Relaxed structures: CuAl3

In CuAl3, every Al atom was replaced by Co or Mo. Each began in the structure of CuAl3, and the atoms and the lattice relaxed within its symmetry.

CuMo3 (R-3m), held on the lattice of CuAl3, relaxed in PBE (VASP):
{"group": "R-3m", "cell": {"a": 2.829, "c": 26.312}, "sites": [["Cu", "3b", 0, 0, 0.5], ["Mo", "3a", 0, 0, 0], ["Mo", "6c", 0, 0, 0.248]]}
